Magnetic moments of LiNd2Co2 (P4/mbm)

The starting structure is that of MgDy2Pd2 (P4/mbm), with Dy replaced by Nd, Pd replaced by Co, and Mg replaced by Li.

VASP relaxed the atoms and the lattice in PBE, with PBE PAW potentials (Li_sv, Co, Nd_3), a 520 eV cutoff, Gaussian smearing of 0.1 eV and 4×4×7 k-points along the computed cell's own vectors. The spins are collinear and spin–orbit coupling is left out, so no moment has an orbital part. An atom's moment is the part within a sphere round it, so the atoms' moments needn't add up to the cell's. In a test, such moments on V to Ni lay typically 0.2 to 0.4 μB from measured ordered moments. In a test, a search of spin orders like the one below ended with antiparallel spins for three in four known antiferromagnets, and with parallel ones for seven in eight ferromagnets.

Computing times, on virtual CPUs of a shared Intel Xeon server
Method | k-points | Work | Runs | Total CPU time
PBE (VASP) | 4×4×7 | 1 cell of 10 atoms, relaxed | 7 | 6 h
A total includes any relaxation, mostly from another method's geometry, and further runs for band edges, spin states, other properties or references, whose cells and meshes can differ.

The 4f electrons of Nd are frozen in the core, as in Nd³⁺, so no computed moment includes theirs. By Hund's rules the free ion has 3.27 μB, from spin and orbit together, and a crystal's field can lower that. The PBE formation energy is against the pure elements, each relaxed by the same method, and has no fitted corrections. In a test on known compounds, such values lay typically 0.05 eV per atom from measured enthalpies, and over 0.18 in one case of ten.

Net spin moment of the 10-atom cell, without the 4f electrons of Nd: PBE gives 2.45 μB
Formation energy: PBE gives 0.043 eV/atom
Volume: PBE gives 21.36 Å³ per atom

In PBE the state given has parallel spins, and no gap or one of under 0.1 eV. Its spins started with sizes of 2.5 μB on Co. The crystal was first relaxed from a start with parallel spins, and two other patterns of signs were then tried at that geometry. The first state is the one given. The nearest other had antiparallel spins that cancel, and lay within 1 meV per atom of Co of it, above or below. So small a difference leaves the true order open. The relaxation kept the symmetry of the atoms and their starting spins. Any distortions of under 0.02 Å were then averaged out.

As the formation energy is positive, the crystal is unstable against its elements in this method.

The crystal is tetragonal, P4/mbm (No. 127), with a = 7.348 Å, c = 3.957 Å. These and the sites are of the conventional cell, and the computed one has 10 atoms.

Element | Site | Position | Spin moment in PBE, without the 4f electrons of Nd (μB)
Li | 2a | 0, 0, 0 | −0.01
Co | 4g | 0.1078, 0.3922, 0 | 0.81
Nd | 4h | 0.3194, 0.1806, 1/2 | −0.09